Relaxed structures: Cd3Zn2S3Se2

In Cd3Zn2S3Se2, a fraction x of the Se atoms was replaced by Te. Every composition used one cell of 20 atoms with 4 of these sites, and the atoms and the lattice relaxed.

Cd3Zn2S3Se2 (P1), relaxed in PBEsol (VASP):
20
Lattice="-3.2194 -2.024 -5.8508 -0.0005 -8.0929 -0.0008 -6.7666 2.0234 5.849" pbc="T T T"
Zn -3.224 -6.07 -5.81
Zn -3.224 -2.023 -5.809
S -3.844 -8.093 -4.724
S -3.844 -4.047 -4.724
Zn -3.222 -8.093 -2.468
Zn -3.222 -4.047 -2.467
Se -4.075 -6.07 -1.383
Se -4.075 -2.024 -1.383
Cd -6.689 -6.072 -1.079
Cd -6.688 -2.026 -1.078
S -7.666 -4.048 0.065
S -7.666 -0.002 0.066
Cd -3.144 -6.068 1.07
Cd -3.144 -2.022 1.071
Se -4.253 -4.045 2.284
Se -4.253 0.001 2.285
Cd -6.864 -4.047 2.453
Cd -6.864 0 2.453
S -7.674 -6.07 3.726
S -7.674 -2.024 3.727

Cd3Zn2S3Te2 (P1), relaxed in PBEsol (VASP):
20
Lattice="-3.3053 -2.0921 -5.9614 -0.0014 -8.3634 -0.001 -6.975 2.0904 5.9749" pbc="T T T"
S -3.87 -8.365 -4.901
S -3.869 -4.183 -4.901
Zn -3.252 -8.365 -2.633
Zn -3.252 -4.184 -2.633
Te -4.208 -6.274 -1.412
Te -4.208 -2.092 -1.411
Cd -6.978 -6.273 -0.928
Cd -6.977 -2.092 -0.927
Zn -0.01 -8.364 -0.016
Zn -0.01 -4.182 -0.016
S -7.961 -4.183 0.134
S -7.96 -0.001 0.135
Cd -3.078 -6.271 1.125
Cd -3.077 -2.09 1.125
Te -4.399 -4.18 2.368
Te -4.398 0.002 2.368
Cd -7.174 -4.184 2.537
Cd -7.174 -0.002 2.537
S -7.911 -6.274 3.784
S -7.91 -2.092 3.784
